Relaxed structures: Mg2STe

In strained Mg2STe, one Te atom in 8 was replaced by Cl or Bi. All runs used one cell of 32 atoms, in which the atoms and the lattice normal to the strained plane relaxed.

Mg2STe (Cm), under +2.4% of biaxial strain in the (11-20) plane (on the ordered crystal's own axes), relaxed in PBE (VASP):
{"group": "Cm", "cell": {"a": 7.654, "b": 4.226, "c": 7.187, "beta": 90.0}, "sites": [["Mg", "2a", 0.1654, 0.5, 0.9722], ["Mg", "2a", 0.4996, 0.5, 0.5329], ["S", "2a", 0.4954, 0.5, 0.8789], ["Te", "2a", 0.1729, 0.5, 0.37]]}

Cl substituting for Te in Mg2STe (Cm), under +2.4% of biaxial strain in the (11-20) plane (on the ordered crystal's own axes), 1 in 8, spin-polarized, relaxed in PBE (VASP):
32
Lattice="-7.1868 7.6544 0 -7.1868 -7.6544 0 7.1868 0 8.4336" pbc="T T T"
S -6.394 0.023 0.005
Mg -3.945 -0.037 0.028
Te -2.637 2.397 0.014
Te -9.832 2.618 0.028
Mg -6.953 2.564 0.002
S -6.385 -3.773 2.108
Mg -3.939 -3.781 2.108
Te -10.044 -1.31 2.108
Mg -7.097 -1.267 2.108
Cl -3.318 -1.315 2.108
Mg -3.822 3.724 2.108
S -6.283 3.836 2.108
Mg -6.052 6.394 2.108
Te -2.645 -5.036 4.189
S -6.394 0.023 4.212
Mg -3.945 -0.037 4.189
Te -2.637 2.397 4.203
Mg -6.953 2.564 4.215
Mg 0.248 2.559 4.23
S 0.934 0.069 4.256
Mg 3.405 0.1 4.346
Te -2.643 -1.348 6.234
S 0.875 -3.79 6.313
Mg -6.945 -1.283 6.344
Mg 0.242 -1.283 6.306
Mg -3.845 3.803 6.269
S 0.875 3.864 6.337
Mg -3.845 -3.852 6.382
Te -2.643 6.306 6.417
Mg -3.782 0.1 8.305
Mg 0.248 -5.095 8.42
S -6.253 0.069 8.394

Bi substituting for Te in Mg2STe (Cm), under +2.4% of biaxial strain in the (11-20) plane (on the ordered crystal's own axes), 1 in 8, spin-polarized, relaxed in PBE (VASP):
32
Lattice="-7.1868 7.6544 0 -7.1868 -7.6544 0 7.1868 0 8.3676" pbc="T T T"
S -6.388 0.058 0.002
Mg -7.008 2.588 0.008
Mg -3.93 0.115 0.154
Mg -3.899 -3.911 2.092
S -6.37 -3.828 2.092
Bi -2.544 -1.465 2.092
Te -9.845 -1.318 2.092
Mg -6.985 -1.288 2.092
Mg 0.321 -1.249 2.092
S -6.268 3.85 2.092
Mg -3.799 3.837 2.092
Mg -3.93 0.115 4.03
Te -2.655 -5.201 4.192
S 0.933 0.048 4.215
S -6.388 0.058 4.182
Te -2.649 2.541 4.214
Mg 0.201 2.536 4.195
Mg -7.008 2.588 4.176
Mg 3.405 -0.038 4.273
Te -2.661 -1.32 6.075
Mg -3.848 -3.809 6.234
S 0.862 -3.775 6.279
Mg -6.99 -1.263 6.289
Mg 0.197 -1.263 6.262
Mg -3.848 3.845 6.317
S 0.862 3.879 6.272
Te -2.661 6.335 6.476
S -6.254 0.048 8.336
Mg -3.782 -0.038 8.279
Te 4.537 2.541 8.337
Mg 0.201 -5.118 8.356
Te -2.655 2.454 8.359
